Computed properties of WAu3Ni (C2/c)

This crystal was derived from MoPt3Ni (C2/c) by replacing Pt by Au, then replacing Mo by W.

r2SCAN: meta-GGA DFT (VASP), gave the structure
PBEsol: plane-wave DFT (VASP), relaxed for itself
PET-OMat-S: machine-learned potential, relaxed for itself
N12: plane-wave DFT (VASP), at the r2SCAN geometry

Computing times, on virtual CPUs of a shared Intel Xeon server
Method | k-points | One run
r2SCAN (VASP) | 7×7×6 | not given
r2SCAN (GPAW) | 7×7×6 | 10 min on 8 CPUs
PBEsol (VASP) | 7×7×6 | not given
N12 (VASP) | 7×7×6 | not given
PET-OMat-S | n/a | under 1 s on 1 CPU
One run is the wall time to compute the 10-atom cell from scratch, at fixed geometry with those k-points, plus any analysis of its bands, orbitals and charges, which differs between methods.

A machine-learned potential finds that this structure, once disturbed, distorts and gains at least 39 meV per atom. The properties listed below are for a state with no moment on Ni. N12 is a nonseparable gradient functional of the Minnesota family, fitted to molecules and solids. The density of states is a broadened average over interpolated bands, and can be 20% or more from the value at the Fermi level itself.

data_WAu3Ni
_symmetry_space_group_name_H-M 'C2/c'
_symmetry_Int_Tables_number 15
_cell_length_a 4.859
_cell_length_b 13.863
_cell_length_c 4.856
_cell_angle_alpha 90
_cell_angle_beta 105.68
_cell_angle_gamma 90
loop_
_atom_site_label
_atom_site_fract_x
_atom_site_fract_y
_atom_site_fract_z
Ni1 0 0.6627 0.25
W1 0 0.1556 0.75
Au1 0 0.4455 0.25
Au2 0 0.2484 0.25
Au3 0 0.051 0.25

Property | Method and value
Formation energy (eV/atom) | r2SCAN gives 0.352, PBEsol gives 0.272, PET-OMat-S gives 0.287
Volume per atom (Å³) | r2SCAN gives 15.75, PBEsol gives 15.37, PET-OMat-S gives 16.04
Density of states at E_F (states/eV per atom) | r2SCAN gives 0.65, PBEsol gives 0.70, N12 gives 0.72

It has no band gap in r2SCAN, and the states at the Fermi level are mainly W d and Ni d.

At 0 K, PET-OMat-S finds it unstable, with imaginary vibration at the zone centre (down to 50i cm⁻¹). In r2SCAN it is unstable against its elements.